Relaxed structures from a DFT study of La on Sr's site in SrTiO3 (Pm-3m)

They can include metastable forms and reference structures, such as a clean host or a free molecule. Learned potentials proposed many of the starting structures, and made any amorphous part.

A periodic cell (1 La, 36 O, 11 Sr and 12 Ti atoms, charge +1), relaxed in r2SCAN:
60
Lattice="3.9067 7.8133 3.9067 3.9067 3.9067 -7.8133 -3.9067 7.8133 -3.9067" pbc="T T T"
O 0.005 9.801 -9.796
O 1.975 5.842 -7.815
Sr 0.002 7.816 -7.819
O 1.956 9.778 -7.819
Sr -0.001 11.725 -7.815
O 1.943 13.668 -7.824
O 3.911 5.83 -5.912
O 0.002 5.86 -5.855
Ti 1.95 5.878 -5.861
O 1.974 7.813 -5.864
Ti -1.944 9.773 -5.866
O -0.001 9.753 -5.861
Ti 1.953 9.78 -5.865
O 3.913 9.786 -5.85
O 1.948 11.721 -5.862
Ti 1.945 13.675 -5.865
O 3.909 13.66 -5.862
O 1.971 15.629 -5.871
O 5.911 11.723 -5.804
O 1.948 1.964 -3.911
O 1.973 5.839 -3.918
O -1.996 5.908 -3.909
Sr -0.002 7.814 -3.914
Sr 3.902 7.814 -3.906
O -1.975 9.732 -3.911
O 1.95 9.776 -3.908
O 5.909 9.791 -3.913
Sr 0.002 11.72 -3.918
Sr 3.904 11.72 -3.916
O 1.952 13.682 -3.906
O -1.95 3.913 -1.964
Ti -1.95 5.85 -1.952
O 0.001 5.878 -1.976
Ti 1.955 5.861 -1.96
O 3.909 5.864 -1.952
O -1.988 7.819 -1.99
O 1.965 7.817 -1.975
O 0.001 9.755 -1.955
Ti 1.949 9.76 -1.969
O 3.917 9.784 -1.975
Ti 5.847 9.764 -1.955
O 5.909 11.721 -2.008
Ti 1.956 13.661 -1.968
O 0.003 1.926 -1.911
O 1.946 3.908 -1.935
Ti -1.948 9.765 -1.949
O 1.941 11.725 -1.934
O 0.001 13.711 -1.928
O 1.916 15.63 -1.928
Sr -0.002 3.905 -0.008
O 1.955 5.889 -0.002
Sr -0.002 7.81 -0.007
Sr 3.901 7.812 -0.011
O 1.973 9.746 0.002
Sr -0.002 11.716 -0.009
Sr 3.904 11.718 -0.008
O 1.957 3.911 1.941
Ti 1.944 5.847 1.938
Ti 1.944 9.765 1.934
La 3.902 7.814 3.899

A periodic cell (1 La, 36 O, 11 Sr and 12 Ti atoms, charge +1), relaxed in r2SCAN:
60
Lattice="3.9067 7.8133 3.9067 3.9067 3.9067 -7.8133 -3.9067 7.8133 -3.9067" pbc="T T T"
O 1.829 11.717 -9.659
O 1.998 5.998 -7.832
O 1.92 9.627 -7.834
Sr -0.005 11.716 -7.836
O 1.976 13.811 -7.835
O 2.03 11.719 -6.017
Ti 1.954 5.869 -5.878
O 3.909 5.939 -5.876
O 3.908 9.692 -5.906
Ti -1.949 9.772 -5.895
Ti 1.947 9.769 -5.879
O 0 13.588 -5.907
Ti 1.94 13.664 -5.885
O 3.908 17.502 -5.933
O -0.006 9.845 -5.842
O 3.909 13.743 -5.848
O 1.876 7.809 -5.741
O 5.816 11.717 -5.672
O 1.88 15.628 -5.737
O 1.968 2.114 -3.933
O 1.937 5.691 -3.931
O -1.975 6.061 -3.927
Sr 0.002 7.813 -3.932
Sr 3.901 7.811 -3.931
O -2.029 9.552 -3.928
O 5.851 9.616 -3.931
O 1.977 9.907 -3.925
Sr 0.009 11.718 -3.939
Sr 3.904 11.715 -3.932
O 1.919 13.528 -3.921
Sr 3.906 15.621 -3.93
O 6.019 11.717 -2.192
O 2.046 7.81 -2.12
O -1.857 11.718 -2.133
O 2.037 15.62 -2.119
Ti -1.952 5.852 -1.969
Ti 1.95 5.864 -1.979
O -0.002 5.953 -1.96
O -0.007 9.664 -2.01
Ti 5.849 9.748 -1.981
Ti -1.949 9.765 -1.969
Ti 1.951 9.765 -1.98
O 3.91 9.875 -1.957
O 3.91 13.56 -1.987
Ti 1.962 13.665 -1.991
O -0.003 13.811 -1.903
O 1.863 3.898 -1.81
O 1.847 11.721 -1.818
Sr -0.009 3.906 -0.023
O 1.981 6.017 -0.016
Sr -0.01 7.81 -0.029
Sr 3.904 7.808 -0.027
O 1.935 9.607 -0.014
Sr -0.004 11.712 -0.021
Sr 3.899 11.716 -0.023
O 2.045 11.717 1.783
Ti 1.939 5.845 1.919
O 3.909 9.626 1.946
Ti 1.937 9.765 1.925
La 3.909 7.807 3.871

A periodic cell (1 La, 78 O, 25 Sr and 26 Ti atoms, charge +1), relaxed in r2SCAN:
130
Lattice="11.72 3.9067 0 0 11.72 -3.9067 3.9067 0 11.72" pbc="T T T"
O 1.949 7.819 -1.967
O 5.86 7.813 -1.952
O 3.904 9.775 -1.966
Ti 5.868 9.767 -1.96
O 7.817 9.764 -1.954
Ti 9.769 9.763 -1.956
O 1.919 11.721 -1.986
O 5.868 11.72 -1.954
O 9.77 11.723 -1.959
O 7.819 13.683 -1.964
O 11.721 13.708 -1.984
Ti 1.96 9.756 -1.946
Ti 9.756 13.663 -1.944
O 1.922 1.918 -0.001
O 5.858 1.955 0
Sr 3.908 3.911 0.003
Sr 7.804 3.91 0.002
O 9.797 5.831 0.001
O 1.951 5.87 -0.001
O 5.857 5.86 0.001
Sr 3.909 7.809 0.006
Sr 7.81 7.814 -0.001
Sr 11.716 7.82 -0.003
O 1.948 9.77 -0.005
O 5.856 9.762 -0.004
O 9.763 9.769 -0.001
Sr 3.912 11.716 0.003
Sr 7.808 11.714 0.003
Sr 11.716 11.717 0.003
O 9.77 13.685 -0.002
O 3.902 1.943 1.95
O 1.943 3.904 1.942
O 9.806 3.906 1.911
O 11.719 5.824 1.914
O 3.904 9.763 1.95
Ti 5.859 9.765 1.946
O 5.861 11.717 1.949
O 9.762 11.723 1.949
Ti 1.961 1.959 1.96
Ti 5.859 1.952 1.951
O 5.852 3.904 1.957
O 7.815 5.848 1.951
Ti 1.948 5.866 1.953
O 3.903 5.858 1.954
Ti 5.852 5.859 1.954
Ti 9.755 5.872 1.96
O 1.949 7.818 1.958
O 5.864 7.812 1.956
O 9.774 7.81 1.95
Ti 1.95 9.768 1.952
O 7.811 9.76 1.954
Ti 9.765 9.774 1.953
O 11.717 9.77 1.954
Ti 9.767 13.678 1.962
O 11.72 13.671 1.96
O 1.94 1.949 3.9
O 5.864 1.95 3.902
Sr 3.91 3.911 3.909
Sr 7.804 3.908 3.913
Sr 11.72 3.902 3.916
O 9.78 5.846 3.903
O 1.954 5.857 3.907
O 5.861 5.866 3.907
Sr 3.906 7.806 3.899
Sr 7.812 7.812 3.906
Sr 11.719 7.822 3.912
O 5.853 9.771 3.909
O 9.758 9.766 3.905
Sr 3.911 11.716 3.897
Sr 7.814 11.718 3.901
Sr 11.713 11.713 3.902
O 9.766 13.671 3.911
O 13.678 13.687 3.912
O 3.905 1.953 5.848
O 9.762 7.813 5.85
Ti 5.868 9.756 5.848
O 1.954 -0.001 5.859
Ti 5.859 1.947 5.852
O 7.812 1.952 5.862
O 5.861 3.902 5.861
O 9.763 3.908 5.862
O 3.908 5.858 5.86
Ti 5.86 5.851 5.859
O 7.813 5.866 5.852
Ti 9.766 5.859 5.867
O 11.721 5.863 5.867
Ti 13.674 5.855 5.855
O 5.851 7.816 5.873
O 13.675 7.807 5.862
O 3.907 9.802 5.891
O 7.81 9.776 5.871
Ti 9.773 9.766 5.858
O 11.722 9.768 5.856
Ti 13.676 9.755 5.859
O 5.822 11.72 5.895
O 9.773 11.721 5.857
O 13.681 11.721 5.864
Ti 9.761 13.674 5.863
O 11.723 13.686 5.87
Ti 13.662 13.659 5.85
O 5.848 1.948 7.815
Sr 3.907 3.911 7.808
Sr 7.818 3.912 7.807
Sr 11.706 3.907 7.803
O 13.685 5.846 7.817
O 5.863 5.853 7.814
O 9.765 5.864 7.816
Sr 3.902 7.805 7.815
Sr 7.822 7.805 7.811
Sr 11.713 7.817 7.806
O 5.821 9.806 7.812
O 9.77 9.763 7.81
O 13.671 9.761 7.812
Sr 7.821 11.72 7.812
Sr 11.714 11.71 7.811
O 13.711 13.702 7.814
La 15.621 15.622 7.812
O 3.906 1.918 9.806
O 7.807 1.944 9.769
Ti 5.867 1.96 9.758
O 5.854 3.903 9.776
O 9.757 3.905 9.767
O 13.711 3.907 9.809
O 11.721 5.848 9.769
O 3.906 5.86 9.765
Ti 5.855 5.861 9.767
O 7.807 5.861 9.77
Ti 9.756 5.859 9.77
Ti 13.662 5.868 9.756
O 13.677 7.808 9.769

A periodic cell (1 La, 78 O, 25 Sr and 26 Ti atoms, charge +1), relaxed in r2SCAN:
130
Lattice="11.72 3.9067 0 0 11.72 -3.9067 3.9067 0 11.72" pbc="T T T"
O 2.018 7.819 -2.08
O 5.938 11.718 -2.062
O 7.82 9.694 -1.967
Ti 5.872 9.764 -1.962
Ti 9.772 9.758 -1.961
O 11.722 13.631 -2.006
Ti 1.965 9.759 -1.943
O 3.905 9.839 -1.949
O 11.724 9.83 -1.941
O 1.858 11.716 -1.856
Ti 9.762 13.658 -1.948
O 7.822 13.754 -1.935
O 5.801 7.812 -1.845
O 9.711 11.721 -1.847
O 1.898 1.78 0
O 5.886 2.063 0
Sr 3.919 3.914 -0.001
Sr 7.815 3.906 0.002
O 5.851 5.749 0
O 1.97 5.984 0
O 9.809 5.951 -0.002
Sr 3.914 7.812 0
Sr 7.815 7.81 -0.001
Sr 11.72 7.815 -0.002
O 1.931 9.651 -0.003
O 9.755 9.661 -0.004
O 5.876 9.875 -0.002
Sr 3.909 11.716 -0.003
Sr 7.813 11.716 0.002
Sr 11.721 11.719 0.001
O 9.796 13.79 -0.007
O 2.014 3.898 1.821
O 9.886 3.903 1.785
O 5.934 7.809 1.843
O 2.019 11.718 1.836
O 9.829 11.718 1.842
O 3.906 1.879 1.925
Ti 5.866 1.951 1.949
O 7.827 5.777 1.937
O 11.726 5.897 1.941
O 3.909 9.698 1.93
O 11.722 9.705 1.941
Ti 5.861 9.762 1.945
Ti 9.766 9.771 1.949
O 7.816 13.614 1.932
Ti 1.966 1.962 1.961
Ti 1.953 5.865 1.951
O 3.912 5.922 1.964
Ti 5.861 5.857 1.956
Ti 9.765 5.868 1.956
Ti 1.955 9.765 1.959
O 7.815 9.825 1.967
Ti 9.768 13.677 1.956
O 11.724 13.735 1.982
O 5.794 3.904 2.064
O 1.896 7.812 2.072
O 9.715 7.806 2.055
O 5.803 11.718 2.062
O 5.844 1.839 3.906
O 1.966 2.066 3.902
Sr 3.912 3.908 3.908
Sr 7.811 3.906 3.91
Sr 11.722 3.906 3.917
O 1.948 5.739 3.904
O 9.766 5.74 3.898
O 5.88 5.972 3.907
Sr 3.914 7.806 3.899
Sr 7.816 7.813 3.904
Sr 11.726 7.814 3.906
O 5.838 9.659 3.912
O 9.777 9.871 3.905
Sr 3.918 11.716 3.902
Sr 7.816 11.719 3.901
Sr 11.714 11.717 3.903
O 9.743 13.565 3.906
O 13.708 13.8 3.912
O 9.83 7.813 5.744
O 13.746 11.725 5.744
Ti 5.862 1.949 5.85
O 5.926 3.908 5.752
O 3.912 5.797 5.845
Ti 5.874 9.76 5.849
O 5.906 11.72 5.762
O 11.727 13.625 5.839
O 3.91 2.014 5.872
O 11.727 5.799 5.85
Ti 5.867 5.858 5.86
O 7.82 5.921 5.871
Ti 9.771 5.86 5.86
Ti 13.68 5.855 5.859
O 7.811 9.713 5.86
Ti 9.777 9.766 5.855
O 11.724 9.828 5.865
Ti 13.684 9.755 5.854
O 3.91 9.872 5.921
Ti 9.767 13.676 5.858
Ti 13.666 13.66 5.853
O 9.708 3.907 5.973
O 5.8 7.822 5.98
O 13.62 7.812 5.976
O 9.717 11.722 5.967
O 5.873 2.062 7.819
Sr 3.916 3.909 7.802
Sr 7.819 3.909 7.813
Sr 11.714 3.906 7.811
O 5.854 5.74 7.814
O 13.675 5.731 7.818
O 9.784 5.967 7.812
Sr 3.91 7.802 7.81
Sr 7.827 7.807 7.809
Sr 11.724 7.812 7.805
O 9.764 9.657 7.812
O 5.835 9.937 7.814
O 13.689 9.873 7.809
Sr 7.823 11.72 7.813
Sr 11.727 11.715 7.807
O 13.678 13.576 7.811
O 9.825 3.907 9.659
O 13.752 7.806 9.654
O 3.913 1.847 9.788
Ti 5.872 1.961 9.754
O 7.812 2.01 9.802
O 7.817 5.795 9.755
Ti 5.861 5.863 9.767
Ti 9.764 5.859 9.769
O 11.73 5.914 9.783
Ti 13.668 5.864 9.758
O 5.796 3.901 9.89
O 13.651 3.906 9.929
La 3.912 0.003 11.714

A periodic cell (1 La, 36 O, 11 Sr and 12 Ti atoms, charge +1), relaxed in HSE06:
60
Lattice="3.9067 7.8133 3.9067 3.9067 3.9067 -7.8133 -3.9067 7.8133 -3.9067" pbc="T T T"
O 0.008 9.795 -9.791
O 1.977 5.848 -7.816
O 1.956 9.771 -7.818
Sr -0.001 11.722 -7.821
O 1.94 13.672 -7.823
Sr 3.902 15.626 -7.817
O 3.913 5.834 -5.91
O 0.001 5.861 -5.853
Ti 1.949 5.877 -5.86
O 1.969 7.811 -5.866
Ti -1.946 9.775 -5.868
O -0.002 9.754 -5.863
Ti 1.954 9.779 -5.864
O 3.915 9.786 -5.855
O 1.943 11.72 -5.864
O 0.005 13.675 -5.859
Ti 1.948 13.675 -5.864
O 3.913 13.661 -5.87
O 1.962 15.629 -5.871
O -1.984 7.818 -5.835
O 5.904 11.726 -5.814
O 1.947 1.964 -3.911
Sr 0.004 3.909 -3.91
O 1.976 5.84 -3.917
O -1.99 5.903 -3.91
Sr 0.005 7.815 -3.905
Sr 3.896 7.818 -3.91
O -1.973 9.732 -3.91
O 1.95 9.782 -3.909
O 5.902 9.786 -3.912
Sr 0.001 11.718 -3.916
Sr 3.907 11.723 -3.921
O 1.951 13.675 -3.905
Sr 3.901 15.624 -3.918
O -1.948 3.912 -1.966
Ti -1.948 5.851 -1.952
O 0.002 5.875 -1.971
Ti 1.954 5.864 -1.96
O -1.987 7.82 -1.987
O 1.97 7.818 -1.97
O 0.001 9.761 -1.951
Ti 1.948 9.758 -1.972
O 3.917 9.784 -1.972
Ti 5.849 9.762 -1.955
O 5.902 11.719 -2.006
Ti 1.955 13.662 -1.969
O 0 1.929 -1.913
O 1.951 3.909 -1.934
Ti -1.945 9.766 -1.947
O 1.945 11.726 -1.935
O 0.001 13.702 -1.934
Sr 0 3.906 -0.009
O 1.953 5.887 0.002
Sr -0.005 7.813 -0.011
Sr 3.906 7.808 -0.006
O 1.974 9.749 0.002
O 1.956 3.912 1.941
Ti 1.943 5.848 1.939
Ti 1.941 9.767 1.933
La 3.898 7.804 3.898

A periodic cell (1 La, 36 O, 11 Sr and 12 Ti atoms, net moment 1 μB), relaxed in HSE06:
60
Lattice="3.9067 7.8133 3.9067 3.9067 3.9067 -7.8133 -3.9067 7.8133 -3.9067" pbc="T T T"
O 1.794 11.722 -9.785
O 2.066 9.746 -7.834
Sr 0.006 11.726 -7.827
O 1.836 13.699 -7.841
O 2.112 3.908 -5.95
O 3.905 5.949 -6.025
O -0.008 9.869 -5.977
O 3.907 13.771 -5.982
Ti 1.949 5.881 -5.87
O -1.86 7.816 -5.888
Ti -1.936 9.781 -5.878
Ti 1.956 9.778 -5.866
O 2.052 11.725 -5.902
Ti 1.94 13.668 -5.878
O 1.848 15.635 -5.857
O 1.859 7.812 -5.843
O 3.916 9.675 -5.756
O 5.769 11.722 -5.814
O -0.006 13.571 -5.77
O 3.908 17.474 -5.761
O 2.064 5.821 -3.928
Sr 0.011 7.825 -3.922
Sr 3.898 7.812 -3.917
O -1.858 9.715 -3.915
O 1.843 9.806 -3.919
O 6.023 9.768 -3.921
Sr 0.001 11.721 -3.92
Sr 3.899 11.727 -3.928
O 2.05 13.654 -3.914
O 5.752 13.7 -3.926
Sr 3.904 15.625 -3.914
O -0.013 5.975 -2.081
O 3.912 9.886 -2.083
O -0.006 13.82 -2.055
O -1.835 3.908 -2.008
Ti 1.953 5.868 -1.974
O 2.059 7.816 -2.006
Ti -1.94 9.782 -1.958
Ti 1.957 9.768 -1.974
Ti 5.854 9.751 -1.96
O -1.847 11.725 -1.995
Ti 1.958 13.668 -1.985
O 1.834 3.904 -1.927
Ti -1.948 5.855 -1.948
O -0.008 9.655 -1.859
O 1.838 11.729 -1.923
O 3.904 13.564 -1.852
Sr 0.001 3.915 -0.019
O 1.843 5.902 -0.009
Sr -0.001 7.814 -0.009
Sr 3.904 7.818 -0.026
O 2.069 9.726 -0.005
O 5.736 9.808 -0.012
Sr 0.003 11.723 -0.014
Sr 3.904 11.721 -0.01
O 1.783 13.752 -0.013
Ti 1.943 5.861 1.924
Ti 1.932 9.775 1.93
O 3.905 9.612 2.106
La 3.903 7.811 3.902

A periodic cell (1 La, 36 O, 11 Sr and 12 Ti atoms, charge +1), relaxed in DD-RSH-CAM:
60
Lattice="3.9067 7.8133 3.9067 3.9067 3.9067 -7.8133 -3.9067 7.8133 -3.9067" pbc="T T T"
O 0.009 9.795 -9.792
O 1.978 5.847 -7.815
O 1.956 9.77 -7.818
Sr -0.001 11.723 -7.819
O 1.94 13.673 -7.824
Sr 3.901 15.626 -7.817
O 3.913 5.833 -5.91
O 0.001 5.861 -5.854
Ti 1.949 5.876 -5.859
O 1.968 7.81 -5.866
Ti -1.946 9.776 -5.868
O -0.002 9.755 -5.864
Ti 1.954 9.777 -5.863
O 3.915 9.784 -5.856
O 1.944 11.718 -5.864
O 0.005 13.674 -5.859
Ti 1.949 13.674 -5.864
O 3.914 13.662 -5.87
O 1.96 15.628 -5.87
O -1.983 7.818 -5.834
O 1.947 1.964 -3.912
Sr 0.004 3.908 -3.911
O 1.975 5.841 -3.916
O -1.989 5.902 -3.91
Sr 0.007 7.816 -3.903
Sr 3.894 7.818 -3.908
O -1.974 9.733 -3.911
O 1.95 9.782 -3.908
O 5.901 9.787 -3.911
Sr 0.003 11.717 -3.918
Sr 3.905 11.722 -3.922
O 1.951 13.674 -3.904
Sr 3.9 15.624 -3.918
O -1.948 3.914 -1.966
Ti -1.947 5.852 -1.952
O 0.002 5.873 -1.97
Ti 1.955 5.865 -1.96
O -1.986 7.822 -1.987
O 1.969 7.819 -1.969
O 0.001 9.763 -1.951
Ti 1.949 9.759 -1.971
O 3.919 9.783 -1.971
Ti 5.85 9.76 -1.955
O 5.9 11.718 -2.005
Ti 1.956 13.663 -1.969
O 0 1.929 -1.913
O 1.952 3.909 -1.935
Ti -1.944 9.768 -1.948
O 1.946 11.728 -1.937
O 0.002 13.702 -1.934
Sr -0.001 3.906 -0.009
O 1.953 5.885 0.002
Sr -0.006 7.813 -0.012
Sr 3.905 7.807 -0.007
O 1.973 9.751 0.003
O 1.955 3.914 1.941
Ti 1.943 5.849 1.939
Ti 1.941 9.768 1.934
O 1.996 7.821 1.997
La 3.898 7.803 3.898

A periodic cell (1 La, 36 O, 11 Sr and 12 Ti atoms, net moment 1 μB), relaxed in DD-RSH-CAM:
60
Lattice="3.9067 7.8133 3.9067 3.9067 3.9067 -7.8133 -3.9067 7.8133 -3.9067" pbc="T T T"
Ti 1.967 9.767 -9.751
O 1.863 9.8 -7.916
O 2.07 5.783 -7.832
O -1.863 9.758 -7.824
Sr -0.008 11.724 -7.822
O 2.009 13.68 -7.844
O 3.931 9.858 -5.951
O 3.907 17.705 -6.02
Ti 1.953 5.886 -5.88
O 2.043 7.726 -5.9
O 5.785 7.817 -5.874
Ti -1.94 9.782 -5.872
Ti 1.948 9.768 -5.875
Ti 1.948 13.647 -5.857
O 5.788 15.624 -5.873
O 2.035 15.665 -5.896
O 3.915 5.729 -5.836
O -0.033 9.683 -5.783
O 1.866 11.812 -5.848
O 3.911 13.617 -5.789
O 1.904 5.845 -3.909
O -1.901 5.883 -3.941
Sr -0.003 7.806 -3.917
Sr 3.911 7.816 -3.919
O -2.074 9.761 -3.923
O 5.797 9.805 -3.926
Sr -0.004 11.727 -3.92
Sr 3.91 11.72 -3.921
O 1.873 13.73 -3.905
Sr 3.899 15.622 -3.923
O 2.027 9.753 -3.836
O 2.023 3.907 -1.953
Ti 1.962 5.875 -1.98
O 3.899 5.964 -2.028
O -1.893 7.828 -2.036
O -0.014 9.832 -2.024
Ti 1.954 9.766 -2.005
Ti 5.848 9.755 -1.964
O 1.997 11.734 -1.95
O 5.812 11.703 -1.981
Ti 1.951 13.659 -1.958
O 3.902 13.732 -2.042
O 0.001 5.797 -1.92
O 1.875 7.805 -1.937
O 3.907 9.713 -1.879
Ti -1.945 9.77 -1.944
O -0.004 13.634 -1.86
O 1.83 15.637 -1.907
Sr 0.002 3.907 -0.024
O 2.024 5.854 -0.005
Sr 0.006 7.824 -0.024
Sr 3.903 7.815 -0.02
O 1.876 9.757 0.015
Sr -0.003 11.72 -0.007
Sr 3.913 11.724 -0.025
Ti 1.928 5.858 1.921
Ti 1.947 9.782 1.902
O 3.901 9.832 1.881
O 2.069 7.813 1.964
La 3.908 7.813 3.895

A periodic cell (36 O, 12 Sr and 12 Ti atoms), relaxed in DD-RSH-CAM:
60
Lattice="3.9067 7.8133 3.9067 3.9067 3.9067 -7.8133 -3.9067 7.8133 -3.9067" pbc="T T T"
O 0.001 9.806 -9.803
Ti 1.954 13.673 -9.763
Sr 3.905 3.91 -7.813
O 1.988 5.857 -7.804
O -1.916 9.763 -7.809
O 1.917 9.777 -7.811
Sr -0.008 11.72 -7.817
O 1.987 13.672 -7.813
Sr 3.904 15.626 -7.814
O -0.001 5.898 -5.893
Ti 1.955 5.858 -5.869
O 1.99 7.819 -5.861
O 5.821 7.817 -5.853
Ti -1.957 9.77 -5.86
Ti 1.952 9.759 -5.868
O 3.901 9.809 -5.891
Ti 1.955 13.659 -5.855
O 1.989 15.638 -5.864
O 5.821 15.63 -5.85
O 3.906 5.825 -5.823
O 0.004 9.732 -5.822
O 1.914 11.73 -5.85
O 3.903 13.642 -5.821
Sr 0.004 3.91 -3.912
O -1.919 5.855 -3.91
O 1.917 5.87 -3.9
Sr -0.004 7.816 -3.908
Sr 3.914 7.81 -3.909
O -1.987 9.775 -3.905
O 1.991 9.765 -3.898
O 5.822 9.778 -3.904
Sr -0.006 11.72 -3.908
Sr 3.916 11.722 -3.908
O 1.917 13.686 -3.908
Sr 3.902 15.624 -3.91
O 0 1.992 -1.985
O 1.992 3.909 -1.955
Ti -1.952 5.862 -1.953
Ti 1.955 5.866 -1.959
O 3.905 5.905 -1.987
O -1.916 7.815 -1.96
O -0.001 9.808 -1.984
Ti 1.955 9.772 -1.969
Ti 5.861 9.758 -1.955
O 1.99 11.723 -1.956
Ti 1.953 13.676 -1.95
O -0.001 5.824 -1.917
O 1.913 7.817 -1.939
O 3.904 9.735 -1.91
O 5.823 11.724 -1.944
O -0.001 13.641 -1.917
O 1.917 15.629 -1.946
Sr 0.004 3.907 -0.002
O 1.988 5.858 0.005
Sr 0.006 7.814 -0.004
Sr 3.907 7.813 -0.003
O 1.916 9.778 0.013
Ti 1.954 9.771 1.941
Ti 1.956 5.863 1.952
O 1.988 7.817 1.953

A periodic cell (1 La, 36 O, 11 Sr and 12 Ti atoms, net moment 1 μB), relaxed in HSE06:
60
Lattice="3.9067 7.8133 3.9067 3.9067 3.9067 -7.8133 -3.9067 7.8133 -3.9067" pbc="T T T"
Ti 1.965 9.768 -9.744
O 1.856 9.8 -7.888
O 2.08 5.787 -7.831
O -1.856 9.751 -7.823
Sr -0.012 11.724 -7.82
O 2.017 13.669 -7.845
O 3.92 9.868 -5.957
O 3.909 17.715 -6.023
Ti 1.953 5.893 -5.88
O 2.051 7.758 -5.902
O 5.777 7.818 -5.871
Ti -1.943 9.781 -5.874
Ti 1.948 9.77 -5.872
Ti 1.949 13.641 -5.856
O 5.771 15.625 -5.865
O 2.046 15.66 -5.899
O 3.913 5.727 -5.826
O -0.022 9.674 -5.775
O 1.861 11.78 -5.846
O 3.91 13.6 -5.783
O -1.891 5.878 -3.939
O 1.894 5.854 -3.909
Sr -0.004 7.806 -3.917
Sr 3.917 7.816 -3.922
O -2.086 9.76 -3.923
O 2.033 9.75 -3.864
O 5.791 9.808 -3.927
Sr -0.005 11.727 -3.918
Sr 3.913 11.722 -3.92
O 1.868 13.726 -3.907
Sr 3.897 15.622 -3.923
O 2.029 3.905 -1.956
Ti 1.961 5.877 -1.982
O 3.9 5.962 -2.035
O -1.889 7.825 -2.036
O -0.013 9.84 -2.039
Ti 1.955 9.764 -2.012
Ti 5.847 9.756 -1.966
O 2.012 11.733 -1.961
O 5.801 11.705 -1.976
Ti 1.952 13.657 -1.959
O 3.905 13.75 -2.049
O -0.001 5.789 -1.907
O 1.868 7.807 -1.938
O 3.906 9.702 -1.878
Ti -1.944 9.77 -1.943
O -0.004 13.622 -1.851
O 1.818 15.638 -1.902
Sr 0.003 3.909 -0.025
O 2.034 5.854 -0.003
Sr 0.006 7.823 -0.024
Sr 3.904 7.815 -0.017
O 1.868 9.763 0.012
Sr -0.002 11.719 -0.008
Sr 3.911 11.726 -0.025
Ti 1.932 5.86 1.923
Ti 1.948 9.783 1.904
O 3.902 9.844 1.869
O 2.08 7.813 1.962
La 3.902 7.82 3.893
